Relaxed structures from a DFT study of interstitial Si in ZnInGaO4 (R3m)

They can include metastable forms and reference structures, such as a clean host or a free molecule. Learned potentials proposed many of the starting structures, and made any amorphous part.

A periodic cell (Ga25In25O100SiZn25, charge +3, atomic moments summing to 0.7 μB), relaxed in r2SCAN:
176
Lattice="-8.2766 -4.7785 8.5883 0 9.557 8.5883 -8.2766 4.7785 -8.5883" pbc="T T T"
Ga -9.919 3.807 -6.063
Ga -6.617 3.832 -6.08
O -8.276 4.776 -6.096
Ga -8.28 6.688 -6.086
O -9.972 3.847 -4.14
O -6.626 3.826 -4.133
O -8.282 6.693 -4.148
In -9.942 1.919 -3.087
In -3.303 1.943 -3.063
In -8.283 4.794 -3.08
In -4.97 4.791 -3.085
In -9.929 7.638 -3.088
In -6.625 7.65 -3.087
In -8.267 10.511 -3.092
In -13.248 1.915 -3.003
In -6.633 1.955 -3.034
In -11.591 4.785 -3
O -4.978 2.846 -1.988
O -11.58 2.863 -1.989
O -8.293 2.873 -2.003
O -9.928 5.746 -2.007
O -6.624 5.736 -2.027
O -8.282 8.608 -2.03
Zn -6.63 5.728 -0.08
Zn -3.334 5.713 -0.056
Zn -8.287 8.613 -0.08
Zn -9.879 11.442 -0.063
Zn -10.009 0.055 -0.047
Si -6.767 0.082 0.047
Zn -2.931 0.228 0.048
Zn -14.897 2.861 0.022
Zn -11.608 2.882 -0.021
Zn -8.36 2.907 -0.046
Zn -4.984 2.875 -0.03
Zn -13.233 5.743 0.021
Zn -9.924 5.733 -0.04
Zn -11.541 8.547 -0.029
O -6.704 1.683 0.444
O -13.236 1.897 0.532
O -9.948 1.922 0.542
O -3.314 2.012 0.549
O -11.57 4.783 0.531
O -8.265 4.773 0.529
O -5 4.762 0.516
O -9.902 7.631 0.536
O -6.607 7.655 0.482
O -8.257 10.504 0.528
O -3.354 -0.029 2.319
O -9.903 -0.014 2.43
O -5.039 2.845 2.41
O -8.246 2.852 2.427
O -3.327 5.708 2.436
Ga -6.693 7.619 2.384
Ga -3.229 7.601 2.367
Ga -4.978 10.586 2.389
Ga -11.586 -0.949 2.504
O -13.234 -0.005 2.493
O -6.65 0.019 2.47
Ga -13.241 1.911 2.497
Ga -9.934 1.915 2.51
Ga -3.332 1.924 2.524
O -14.902 2.863 2.458
O -11.581 2.867 2.488
O -1.669 2.858 2.488
Ga -14.897 4.781 2.494
Ga -11.583 4.781 2.497
Ga -8.28 4.776 2.504
Ga -4.988 4.779 2.488
Ga -1.653 4.771 2.499
O -13.238 5.744 2.457
O -9.92 5.733 2.491
O -6.632 5.737 2.474
Ga -9.937 7.642 2.506
Ga -13.239 7.654 2.5
O -11.582 8.609 2.487
O -8.289 8.61 2.472
O -4.965 8.599 2.543
Ga -11.564 10.515 2.524
Ga -8.26 10.505 2.501
O -9.9 11.454 2.546
O -6.633 11.476 2.477
Ga -8.29 -0.931 2.642
Ga -4.993 -0.936 2.595
Ga -6.647 1.912 2.642
O -13.246 1.914 4.437
O -9.908 1.902 4.443
O -3.355 1.89 4.438
O -14.897 4.781 4.429
O -11.589 4.784 4.436
O -1.659 4.773 4.438
O -6.723 7.614 4.419
O -3.179 7.573 4.361
O -13.246 7.653 4.437
O -11.625 10.539 4.447
O -4.988 10.608 4.424
O -11.567 -0.944 4.453
O -8.265 -0.943 4.528
O -4.982 -0.942 4.487
O -6.624 1.899 4.528
O -8.275 4.758 4.454
O -4.969 4.791 4.455
O -9.937 7.651 4.453
O -8.208 10.474 4.51
In -4.932 8.574 4.716
In -11.589 2.871 5.492
In -13.246 5.739 5.5
In -9.944 5.734 5.503
In -6.644 5.716 5.53
In -3.284 5.704 5.525
In -14.887 8.606 5.498
In -11.603 8.603 5.508
In -1.611 8.598 5.521
In -8.277 -2.865 5.577
In -9.942 0.017 5.57
In -8.293 2.871 5.573
In -4.966 2.871 5.578
In -8.322 8.591 5.554
In -6.623 0.003 5.652
O -13.244 3.827 6.537
O -9.944 -1.917 6.605
O -6.622 -1.924 6.633
O -11.605 0.964 6.577
O -8.296 0.968 6.625
O -4.955 0.966 6.633
O -9.947 3.839 6.578
O -6.62 3.841 6.607
O -3.299 3.817 6.589
O -14.902 6.696 6.557
O -11.589 6.695 6.561
O -8.265 6.714 6.603
O -1.663 6.699 6.57
O -13.25 9.551 6.581
O -9.946 9.57 6.584
O -4.951 6.679 6.664
O -3.275 9.563 6.67
O -6.664 9.584 6.94
Zn -4.829 8.541 7.214
Zn -13.245 3.825 8.466
Zn -9.923 3.862 8.534
Zn -14.91 6.695 8.508
Zn -11.588 6.702 8.508
Zn -13.233 9.554 8.547
Zn -9.887 -1.842 8.566
Zn -8.278 0.964 8.59
Zn -6.651 3.765 8.569
Zn -4.972 6.302 8.645
Zn -8.291 6.706 8.561
Zn -16.463 9.553 8.556
O -8.127 8.792 9.032
O -5.366 8.814 9.046
O -8.298 -2.884 9.118
O -9.943 0.027 9.121
O -6.624 0.005 9.115
O -11.601 2.879 9.062
O -8.3 2.873 9.121
O -4.959 2.899 9.118
O -13.242 5.718 9.074
O -6.702 5.7 9.135
O -3.232 5.705 9.135
O -9.935 5.779 9.106
O -14.861 8.584 9.127
O -11.576 8.595 9.118
O -1.574 8.554 9.136
O -4.96 6.748 10.914
O -9.916 3.853 11.024
O -8.292 6.768 10.996
O -8.281 0.962 11.065
Ga -8.265 2.874 11.085
O -6.616 3.846 11.072
Ga -9.943 5.757 11.077
Ga -6.641 5.752 11.111
O -11.596 6.699 11.068
O -8.269 2.878 13.024
O -9.94 5.736 13.041
O -6.623 5.787 13.025
O -8.261 4.776 15.176

A periodic cell (Ga9In9O36SiZn9, charge +2), relaxed in r2SCAN:
64
Lattice="-4.966 -8.6013 0 4.966 -8.6013 0 -1.6553 -4.7785 8.5883" pbc="T T T"
Zn 1.609 -14.309 0.007
Zn 3.266 -11.444 0.007
Zn -1.375 -8.451 0.083
Si 4.818 -8.516 0.066
Zn 1.67 -3.209 0.079
O -3.698 -9.333 0.422
O -0.084 -15.519 0.478
O 1.636 -12.413 0.541
O 3.465 -9.37 0.477
O 1.615 -6.67 0.517
O -1.665 -6.599 0.536
O -0.084 -3.869 0.534
O -1.564 -12.488 0.569
O 0.09 -9.606 0.568
O -3.289 -11.395 2.281
O -1.711 -8.657 2.284
O -1.621 -14.348 2.42
O 1.543 -14.336 2.37
O 3.258 -11.372 2.367
O 1.681 -8.628 2.418
Ga -1.776 -6.717 2.43
Ga 1.71 -6.724 2.429
Ga -0.035 -3.708 2.428
O -0.024 -17.189 2.481
Ga -1.636 -12.429 2.53
Ga 1.64 -12.414 2.507
Ga 0.01 -9.572 2.529
O 0.003 -11.471 2.601
Ga -3.346 -9.539 2.605
O -0.025 -5.721 2.561
Ga -0.035 -15.295 2.664
Ga 3.296 -9.525 2.661
O -3.195 -15.36 4.376
O -4.978 -12.205 4.352
O -1.851 -6.788 4.354
O -1.655 -18.144 4.541
O -0.013 -15.299 4.544
O 1.747 -12.476 4.473
O -1.739 -12.44 4.452
O -3.332 -9.546 4.502
O -0.029 -9.476 4.451
In -0.038 -5.711 4.705
In -0.009 -11.463 5.455
In -0.009 -17.198 5.631
In -1.674 -14.325 5.587
In 1.629 -14.329 5.602
In -3.327 -11.458 5.597
In 3.293 -11.449 5.601
In -1.674 -8.594 5.596
In 1.639 -8.593 5.584
O -1.688 -16.229 6.615
O -0.012 -13.333 6.589
O -1.645 -10.52 6.56
O 1.61 -10.526 6.589
O -3.241 -13.335 6.746
O -4.995 -10.536 6.654
O -0.002 -7.738 6.746
O -3.304 -7.609 6.654
O -1.797 -4.697 6.968
Zn -4.904 -14.38 7.121
Zn -1.648 -16.252 8.546
Zn 0.002 -13.355 8.536
Zn -1.666 -10.515 8.488
Zn 1.634 -10.536 8.536

A periodic cell (Ga9In9O36SiZn9, charge +2), relaxed in r2SCAN:
64
Lattice="-4.966 -8.6013 0 4.966 -8.6013 0 -1.6553 -4.7785 8.5883" pbc="T T T"
Zn -1.651 -8.641 0.013
Zn -3.204 -5.807 0.047
Zn 1.661 -2.901 0.011
Si -4.849 -8.702 0.094
Zn -1.572 -2.978 0.052
Zn -1.594 -14.142 0.177
Zn 1.499 -8.81 0.181
O 0.096 -15.679 0.499
O -3.475 -9.5 0.465
O 3.657 -9.485 0.491
O 1.795 -6.805 0.48
O 1.695 -12.488 0.598
O -1.601 -12.31 0.627
O -0.097 -9.712 0.627
O -1.556 -6.755 0.561
O 0.077 -3.93 0.559
O -1.533 -14.391 2.348
O 1.736 -8.729 2.353
O 0.072 -17.282 2.502
O 1.69 -14.429 2.469
O -3.281 -11.471 2.483
O 3.38 -11.498 2.453
O -1.668 -8.677 2.479
Ga -1.575 -6.759 2.53
Ga 1.756 -6.782 2.524
O 0.108 -5.831 2.512
Ga 0.071 -3.909 2.529
Ga 0.068 -15.38 2.624
Ga 1.731 -12.501 2.552
Ga -1.621 -12.449 2.572
Ga 0.01 -9.624 2.573
Ga 3.39 -9.622 2.628
O 0.072 -11.543 2.738
Ga -3.268 -9.617 2.71
O -3.184 -15.399 4.443
O -1.603 -18.192 4.525
O 0.022 -15.374 4.521
O -1.688 -12.569 4.486
O -4.92 -12.516 4.504
O 1.802 -12.54 4.544
O 0.075 -9.506 4.486
O -1.582 -6.738 4.506
O -3.261 -9.618 4.597
In 0.001 -11.501 5.266
In 1.705 -14.485 5.504
In 3.433 -11.491 5.514
In 0.109 -5.834 5.495
In -1.613 -14.42 5.623
In 1.715 -8.648 5.618
In 0.062 -17.271 5.673
In -3.257 -11.548 5.66
In -1.591 -8.658 5.666
O -1.603 -16.314 6.647
O -3.288 -13.484 6.646
O -1.524 -10.623 6.581
O 0.073 -7.666 6.647
O 0.093 -13.461 6.687
O -4.928 -10.597 6.68
O 1.742 -10.603 6.694
O -3.25 -7.683 6.684
O -1.701 -4.781 6.989
Zn 1.46 -12.348 7.509
Zn -1.561 -10.604 8.547
Zn -1.567 -16.333 8.571

A periodic cell (Ga25In25O100SiZn25, charge +2), relaxed in r2SCAN:
176
Lattice="-8.2766 -4.7785 8.5883 0 9.557 8.5883 -8.2766 4.7785 -8.5883" pbc="T T T"
O -8.288 4.777 -6.188
Ga -9.936 3.825 -6.051
Ga -6.592 3.808 -6.043
Ga -8.278 6.73 -6.043
O -9.936 3.825 -4.13
O -6.656 3.837 -4.124
O -8.287 6.66 -4.126
In -6.638 1.921 -3.055
In -4.977 4.787 -3.063
In -6.625 7.641 -3.066
In -13.233 1.921 -3.05
In -9.938 1.919 -3.008
In -3.356 1.912 -3.003
In -11.587 4.777 -3.004
In -8.286 4.779 -3.009
In -9.935 7.632 -3.048
In -8.302 10.484 -3.006
O -11.59 2.87 -1.972
O -8.282 2.871 -1.975
O -5.011 2.903 -1.992
O -9.936 5.733 -1.972
O -6.62 5.741 -1.992
O -8.271 8.555 -1.992
Zn -11.591 2.869 -0.003
Zn -8.282 2.87 -0.006
Zn -5.002 2.906 -0.031
Zn -9.935 5.736 -0.003
Zn -6.625 5.735 -0.029
Zn -8.262 8.556 -0.028
Zn -16.348 0.122 0.189
Zn -3.526 0.127 0.194
Zn -9.933 11.229 0.189
O -9.936 1.905 0.546
O -11.598 4.784 0.546
O -8.273 4.784 0.546
O -13.258 1.908 0.552
O -6.616 1.908 0.556
O -3.323 2.025 0.595
O -4.968 4.799 0.552
O -6.605 7.638 0.552
O -9.937 7.659 0.552
O -8.19 10.453 0.593
O -3.308 0 2.396
Ga -3.393 7.601 2.362
O -9.935 11.48 2.399
Ga -5.003 -0.973 2.55
Ga -11.586 -0.947 2.521
Ga -8.282 -0.946 2.521
O -13.226 0.01 2.531
O -9.934 -0.002 2.515
O -6.643 0.009 2.545
Ga -13.238 1.917 2.519
Ga -9.935 1.912 2.51
Ga -6.631 1.917 2.52
O -14.884 2.882 2.531
O -11.587 2.87 2.494
O -8.282 2.87 2.497
O -4.986 2.881 2.546
O -1.657 2.896 2.539
Ga -14.892 4.78 2.522
Ga -11.59 4.78 2.512
Ga -8.278 4.781 2.511
Ga -4.977 4.778 2.521
Ga -1.655 4.791 2.513
O -13.246 5.737 2.518
O -9.934 5.733 2.494
O -6.621 5.737 2.516
O -3.319 5.734 2.482
Ga -13.24 7.64 2.522
Ga -9.934 7.639 2.52
Ga -6.628 7.64 2.521
O -11.592 8.583 2.53
O -8.276 8.581 2.531
O -4.972 8.596 2.497
Ga -11.621 10.495 2.545
Ga -8.248 10.495 2.547
Ga -4.961 10.51 2.511
O -6.602 11.457 2.546
Ga -3.314 1.953 2.551
O -3.131 7.753 4.36
O -11.587 -1 4.477
O -8.29 -1.002 4.476
O -4.94 -0.943 4.468
O -13.247 1.914 4.467
O -9.937 1.903 4.452
O -6.626 1.913 4.468
O -3.309 1.882 4.469
O -14.937 4.81 4.478
O -11.599 4.785 4.453
O -8.272 4.787 4.452
O -4.933 4.812 4.477
O -1.661 4.813 4.472
O -9.936 7.649 4.468
O -13.289 7.664 4.477
O -6.583 7.667 4.478
O -11.566 10.538 4.462
O -8.307 10.536 4.465
O -4.941 10.498 4.471
In -9.937 -0.009 5.51
In -6.621 0.008 5.52
In -11.593 2.868 5.502
In -8.279 2.868 5.499
In -4.973 2.862 5.52
In -13.255 5.742 5.511
In -9.936 5.739 5.502
In -6.616 5.743 5.51
In -11.585 8.607 5.522
In -8.289 8.607 5.526
In -8.244 -2.866 5.586
In -3.294 5.704 5.587
In -14.887 8.637 5.582
In -4.989 8.64 5.586
O -9.935 3.825 6.532
O -9.937 -1.98 6.572
O -6.588 -1.875 6.594
O -11.581 0.949 6.575
O -8.292 0.95 6.572
O -4.977 0.961 6.599
O -13.249 3.837 6.574
O -6.624 3.838 6.572
O -3.325 3.775 6.595
O -14.961 6.727 6.572
O -11.603 6.689 6.574
O -8.268 6.689 6.575
O -4.909 6.729 6.573
O -13.201 9.577 6.595
O -9.938 9.552 6.598
O -6.674 9.579 6.597
O -1.66 6.402 6.799
O -3.568 9.706 6.803
In -1.662 8.604 6.874
Zn -9.936 3.825 8.443
Zn -11.592 0.927 8.527
Zn -8.275 0.931 8.517
Zn -13.272 3.837 8.522
Zn -6.598 3.836 8.517
Zn -11.613 6.709 8.522
Zn -8.254 6.71 8.527
Zn -9.935 -1.884 8.559
Zn -6.593 -1.867 8.559
Zn -4.967 0.956 8.561
Zn -3.335 3.777 8.56
Zn -14.884 6.682 8.556
Zn -4.991 6.68 8.56
Zn -13.197 9.567 8.559
Zn -9.935 9.559 8.56
Zn -6.673 9.568 8.558
O -1.658 8.604 8.985
O -9.929 0.02 9.128
O -6.629 0.025 9.143
O -11.565 2.885 9.066
O -8.304 2.885 9.063
O -4.991 2.861 9.143
O -13.233 5.729 9.129
O -9.936 5.707 9.065
O -6.637 5.723 9.128
O -11.574 8.591 9.14
O -8.296 8.593 9.141
O -8.271 -2.757 9.176
O -3.402 5.676 9.176
O -14.804 8.557 9.18
O -5.069 8.556 9.182
Ga -8.202 2.825 10.946
Ga -9.935 5.828 10.949
O -8.272 0.963 11.095
O -6.624 3.815 11.094
Ga -6.632 5.728 11.102
O -11.586 6.697 11.084
O -8.281 6.697 11.069
O -4.991 6.677 11.127
O -9.929 3.822 11.197
O -9.935 5.526 12.947
O -8.463 2.976 12.96
Si -9.935 3.826 13
O -6.655 5.723 13.059
O -8.031 4.926 15.386

A periodic cell (Ga25In25O100SiZn25, charge +2), relaxed in r2SCAN:
176
Lattice="-8.2766 -4.7785 8.5883 0 9.557 8.5883 -8.2766 4.7785 -8.5883" pbc="T T T"
Ga -9.85 3.778 -6.209
O -8.254 4.812 -6.157
Ga -6.614 3.826 -6.073
Ga -8.281 6.714 -6.094
O -9.791 3.744 -4.234
O -6.618 3.833 -4.135
O -8.277 6.696 -4.132
In -9.914 1.884 -3.052
In -6.617 1.909 -3.073
In -3.314 1.914 -3.065
In -8.244 4.778 -3.051
In -4.957 4.781 -3.075
In -13.255 1.893 -3.04
In -6.621 7.647 -3.002
In -9.921 7.668 -3.039
In -8.284 10.528 -3.007
O -8.286 2.872 -2.007
O -4.971 2.871 -2.015
O -6.6 5.733 -1.99
O -8.281 8.605 -1.97
O -11.57 2.779 -1.872
O -9.855 5.76 -1.876
Zn -11.448 4.692 -1.41
Zn -8.234 2.844 -0.055
Zn -4.985 2.879 -0.062
Zn -6.55 5.729 -0.022
Zn -4.966 8.595 0.037
Zn -8.234 8.66 -0.011
Zn -6.623 11.47 0.014
Zn -11.595 2.465 0.084
Zn -9.598 5.938 0.083
O -11.982 5.01 0.428
O -6.609 1.904 0.533
O -3.313 1.901 0.491
O -4.935 4.772 0.549
O -6.64 7.629 0.55
O -8.283 10.533 0.546
O -13.33 1.857 0.572
O -9.846 1.866 0.57
O -8.198 4.729 0.57
O -9.929 7.747 0.572
O -11.584 2.926 2.326
O -9.981 5.703 2.327
Ga -5.042 -0.985 2.399
Ga -3.321 1.996 2.396
O -14.908 2.944 2.418
O -11.658 8.575 2.418
O -9.949 11.435 2.433
Ga -11.587 -0.953 2.521
Ga -8.284 -0.96 2.521
O -13.238 0.013 2.511
O -9.932 0.001 2.512
O -6.643 0.013 2.47
O -3.312 0.004 2.543
Ga -13.263 1.92 2.539
Ga -9.908 1.908 2.536
Ga -6.611 1.907 2.508
O -4.987 2.881 2.469
O -1.651 2.883 2.461
Ga -8.263 4.761 2.537
Ga -4.965 4.789 2.521
Ga -1.649 4.786 2.521
O -13.255 5.745 2.508
O -6.622 5.735 2.512
O -3.302 5.728 2.507
Ga -6.623 7.645 2.521
Ga -3.309 7.643 2.519
Ga -9.95 7.659 2.539
O -8.286 8.592 2.511
O -4.968 8.596 2.48
Ga -11.609 10.508 2.495
Ga -8.276 10.506 2.515
Ga -4.965 10.512 2.518
O -6.625 11.471 2.498
O -8.251 2.853 2.563
Ga -14.901 4.802 2.646
Ga -11.612 4.794 2.618
Ga -13.263 7.64 2.646
O -5.084 -1.008 4.404
O -3.323 2.05 4.401
O -11.59 -0.954 4.46
O -8.283 -0.953 4.467
O -9.976 1.938 4.459
O -6.559 1.877 4.509
O -13.237 1.965 4.451
O -14.884 4.788 4.536
O -11.592 4.783 4.509
O -8.321 4.805 4.46
O -4.972 4.786 4.467
O -1.633 4.789 4.468
O -13.243 7.631 4.537
O -9.975 7.615 4.451
O -6.623 7.648 4.46
O -3.314 7.645 4.457
O -11.591 10.513 4.457
O -8.283 10.505 4.453
O -4.965 10.512 4.451
In -3.286 -0.007 4.716
In -8.282 -2.867 5.522
In -9.946 -0.001 5.523
In -8.286 2.873 5.511
In -6.628 5.748 5.524
In -3.313 5.741 5.522
In -8.274 8.593 5.513
In -4.969 8.603 5.524
In -1.656 8.602 5.512
In -6.658 -0.01 5.558
In -11.591 2.868 5.609
In -4.975 2.906 5.557
In -9.934 5.739 5.61
In -14.913 8.603 5.581
In -11.587 8.603 5.586
In -13.244 5.736 5.655
O -9.932 -1.909 6.577
O -6.608 -1.888 6.617
O -11.592 0.947 6.597
O -8.291 0.968 6.592
O -13.243 3.814 6.649
O -9.921 3.817 6.622
O -6.64 3.831 6.592
O -3.325 3.801 6.617
O -14.914 6.701 6.636
O -11.579 6.698 6.65
O -8.272 6.7 6.599
O -4.968 6.689 6.578
O -1.671 6.697 6.591
O -9.92 9.538 6.598
O -13.246 9.562 6.618
O -6.628 9.559 6.574
O -3.311 9.557 6.553
O -5.075 1.019 6.939
Zn -8.262 -4.742 8.548
Zn -9.929 -1.892 8.527
Zn -8.338 1.006 8.549
Zn -6.696 3.853 8.549
Zn -4.981 6.679 8.528
Zn -1.679 6.661 8.548
Zn -6.64 9.567 8.526
Zn -3.315 9.56 8.484
Zn -6.628 -1.901 8.571
Zn -11.578 0.954 8.564
Si -5.114 1.044 8.618
Zn -9.951 3.835 8.591
Zn -3.322 3.825 8.571
Zn -11.582 6.694 8.626
Zn -8.27 6.683 8.566
Zn -13.272 9.49 8.577
Zn -9.89 9.495 8.566
O -8.274 -2.824 9.106
O -9.915 0.006 9.129
O -6.46 0.19 9.06
O -5.049 2.636 9.058
O -11.581 2.855 9.14
O -8.288 2.875 9.143
O -13.246 5.736 9.137
O -9.918 5.737 9.141
O -6.617 5.718 9.13
O -3.347 5.712 9.107
O -14.918 8.597 9.134
O -11.581 8.626 9.138
O -8.254 8.578 9.138
O -4.957 8.61 9.081
O -1.67 8.61 9.07
O -8.243 0.941 11.037
O -6.591 3.803 11.036
Ga -8.277 2.868 11.111
O -9.926 3.82 11.093
Ga -9.928 5.735 11.108
Ga -6.623 5.728 11.111
O -11.584 6.694 11.068
O -8.266 6.686 11.096
O -4.976 6.682 11.051
O -8.255 2.856 13.045
O -9.933 5.738 13.045
O -6.617 5.712 13.056
O -8.29 4.791 15.179

A periodic cell (Ga9In9O36SiZn9, charge +2), relaxed in r2SCAN:
64
Lattice="-4.966 -8.6013 0 4.966 -8.6013 0 -1.6553 -4.7785 8.5883" pbc="T T T"
Zn 3.274 -11.425 0.049
Zn 1.675 -8.592 0.01
Zn -0.028 -17.155 0.053
Si 1.521 -14.236 0.09
Zn -1.636 -8.89 0.13
Zn 0.314 -5.566 0.124
O -2.033 -6.456 0.449
O 0.167 -15.087 0.505
O 1.581 -12.638 0.502
O -1.687 -12.395 0.55
O -3.381 -9.584 0.576
O 0.093 -9.6 0.612
O 3.308 -9.531 0.583
O 1.768 -6.723 0.615
O 0.001 -3.717 0.571
O -1.623 -8.508 2.329
O -0.045 -5.777 2.326
O -0.038 -17.089 2.406
O 3.21 -11.457 2.406
O -1.613 -14.349 2.462
O 1.647 -14.311 2.514
Ga -1.587 -12.448 2.457
O 0.047 -11.469 2.453
Ga 3.309 -9.533 2.548
Ga -3.332 -9.426 2.468
Ga -0.107 -3.835 2.46
O -3.322 -11.443 2.596
Ga 0.032 -9.548 2.57
O 1.673 -8.591 2.642
Ga 1.68 -6.691 2.574
Ga 0.001 -15.243 2.705
Ga 1.632 -12.418 2.699
Ga -1.679 -6.655 2.652
O -1.524 -12.482 4.411
O -3.31 -9.325 4.391
O -0.185 -3.912 4.386
O -1.55 -18.196 4.51
O -3.325 -15.198 4.492
O -0.072 -9.563 4.489
O -1.665 -6.664 4.547
O 0.016 -15.262 4.583
O 1.654 -12.424 4.578
In -3.335 -11.438 4.734
In 1.656 -8.584 5.495
In -0.003 -17.17 5.64
In -1.658 -14.31 5.627
In 3.299 -11.453 5.633
In -0.006 -11.449 5.622
In -1.657 -8.58 5.638
In -0.003 -5.714 5.64
In 1.658 -14.316 5.68
O -1.688 -16.247 6.623
O 1.658 -10.457 6.62
O 0.023 -7.641 6.604
O -0.02 -13.347 6.666
O -3.324 -7.656 6.694
O -1.635 -4.728 6.695
O -3.301 -13.46 6.791
O -1.561 -10.451 6.792
O -5.092 -10.419 6.995
Zn -3.229 -11.487 7.148
Zn -0.001 -7.625 8.53
Zn -3.29 -19.078 8.563
Zn -1.68 -16.245 8.568

A periodic cell (Ga25In25O100SiZn25, charge +2), relaxed in r2SCAN:
176
Lattice="-8.2766 -4.7785 8.5883 0 9.557 8.5883 -8.2766 4.7785 -8.5883" pbc="T T T"
Ga -9.918 3.806 -6.057
Ga -6.621 3.836 -6.073
O -8.278 4.782 -6.079
Ga -8.279 6.691 -6.07
O -6.628 3.831 -4.126
O -9.979 3.851 -4.134
O -8.28 6.696 -4.131
In -9.942 1.918 -3.085
In -8.285 4.795 -3.071
In -4.97 4.787 -3.07
In -9.932 7.64 -3.079
In -6.626 7.651 -3.067
In -8.275 10.514 -3.076
In -13.248 1.913 -2.981
In -3.302 1.937 -3.046
In -6.632 1.952 -3.038
In -11.59 4.782 -2.981
O -4.982 2.846 -1.977
O -11.576 2.86 -1.971
O -8.296 2.877 -2.002
O -9.928 5.745 -1.995
O -6.626 5.736 -2.015
O -8.286 8.608 -2.019
Zn -6.635 5.722 -0.065
Zn -8.298 8.614 -0.066
Zn -9.895 11.449 -0.06
Zn -9.995 0.053 -0.044
Si -6.773 0.088 0.023
Zn -14.899 2.861 0.034
Zn -11.607 2.879 -0.001
Zn -8.354 2.899 -0.044
Zn -4.978 2.868 -0.021
Zn -13.238 5.739 0.036
Zn -9.928 5.729 -0.028
Zn -3.333 5.706 -0.042
Zn -11.55 8.545 -0.024
Zn -2.973 0.209 0.079
O -6.705 1.68 0.468
O -13.238 1.901 0.549
O -11.575 4.781 0.549
O -8.275 4.764 0.537
O -5 4.755 0.516
O -9.914 7.624 0.545
O -6.613 7.654 0.484
O -8.268 10.51 0.523
O -9.945 1.92 0.553
O -3.306 2.017 0.57
O -3.362 -0.032 2.32
O -9.899 -0.012 2.447
O -8.246 2.848 2.445
O -5.038 2.839 2.417
O -3.33 5.701 2.429
Ga -6.701 7.613 2.388
Ga -3.232 7.601 2.377
Ga -4.977 10.601 2.387
Ga -11.582 -0.946 2.518
O -13.234 -0.004 2.504
O -6.635 0.01 2.507
Ga -13.241 1.91 2.517
Ga -9.932 1.914 2.523
Ga -3.33 1.926 2.536
O -14.9 2.863 2.479
O -11.581 2.865 2.504
O -1.665 2.86 2.511
Ga -14.898 4.779 2.516
Ga -11.584 4.78 2.517
Ga -8.28 4.772 2.519
Ga -4.989 4.772 2.492
Ga -1.656 4.773 2.513
O -13.239 5.739 2.478
O -9.921 5.73 2.504
O -6.633 5.724 2.455
Ga -13.243 7.649 2.519
Ga -9.942 7.641 2.516
O -11.589 8.603 2.507
O -8.302 8.615 2.458
O -4.972 8.607 2.535
Ga -11.566 10.511 2.532
Ga -8.268 10.509 2.496
O -6.645 11.485 2.458
Ga -8.281 -0.931 2.644
Ga -4.992 -0.939 2.617
Ga -6.644 1.905 2.645
O -9.908 11.456 2.556
O -3.177 7.569 4.35
O -3.356 1.881 4.449
O -14.899 4.781 4.449
O -6.748 7.59 4.393
O -4.981 10.654 4.392
O -4.972 -0.951 4.508
O -11.567 -0.942 4.465
O -8.265 -0.944 4.534
O -13.247 1.914 4.454
O -9.911 1.903 4.457
O -6.624 1.897 4.536
O -11.589 4.784 4.454
O -8.275 4.756 4.466
O -4.972 4.778 4.453
O -1.663 4.774 4.45
O -13.247 7.649 4.456
O -9.941 7.65 4.462
O -11.634 10.541 4.454
O -8.215 10.479 4.499
In -4.952 8.596 4.706
In -11.589 2.871 5.51
In -13.247 5.74 5.521
In -9.939 5.736 5.519
In -6.636 5.716 5.545
In -3.297 5.709 5.532
In -14.892 8.607 5.507
In -11.604 8.603 5.518
In -1.626 8.604 5.531
In -8.279 -2.865 5.583
In -9.942 0.016 5.579
In -8.293 2.869 5.584
In -4.968 2.869 5.586
In -8.316 8.592 5.551
In -6.624 0.001 5.655
O -13.245 3.826 6.55
O -9.939 -1.909 6.614
O -6.623 -1.923 6.647
O -11.605 0.963 6.589
O -8.294 0.965 6.635
O -4.958 0.962 6.647
O -9.946 3.837 6.591
O -6.625 3.829 6.617
O -3.3 3.807 6.595
O -14.906 6.698 6.569
O -11.589 6.696 6.574
O -8.265 6.717 6.613
O -1.67 6.7 6.576
O -13.251 9.549 6.593
O -9.949 9.571 6.587
O -4.953 6.609 6.709
O -3.232 9.591 6.71
O -6.737 9.625 6.933
Zn -4.824 8.523 7.169
Zn -13.246 3.826 8.48
Zn -9.917 3.861 8.548
Zn -14.917 6.704 8.521
Zn -11.583 6.712 8.524
Zn -9.889 -1.851 8.573
Zn -8.278 0.958 8.602
Zn -6.651 3.76 8.576
Zn -8.282 6.703 8.568
Zn -16.481 9.556 8.559
Zn -13.234 9.558 8.559
Zn -4.975 6.306 8.668
O -5.367 8.828 9.008
O -8.296 -2.882 9.135
O -9.937 0.02 9.133
O -6.625 0.002 9.136
O -11.601 2.877 9.068
O -8.297 2.864 9.133
O -4.963 2.892 9.136
O -13.244 5.725 9.071
O -9.928 5.78 9.105
O -14.868 8.599 9.132
O -11.572 8.611 9.126
O -8.12 8.794 9.056
O -6.707 5.683 9.156
O -3.23 5.693 9.153
O -1.575 8.555 9.153
O -4.963 6.753 10.911
O -9.912 3.858 11.017
O -11.584 6.708 11.043
O -8.287 6.768 11.003
O -8.281 0.959 11.083
Ga -8.271 2.872 11.101
O -6.618 3.838 11.097
Ga -6.642 5.746 11.123
Ga -9.938 5.76 11.079
O -8.276 2.879 13.037
O -9.935 5.742 13.04
O -6.617 5.791 13.036
O -8.257 4.779 15.181
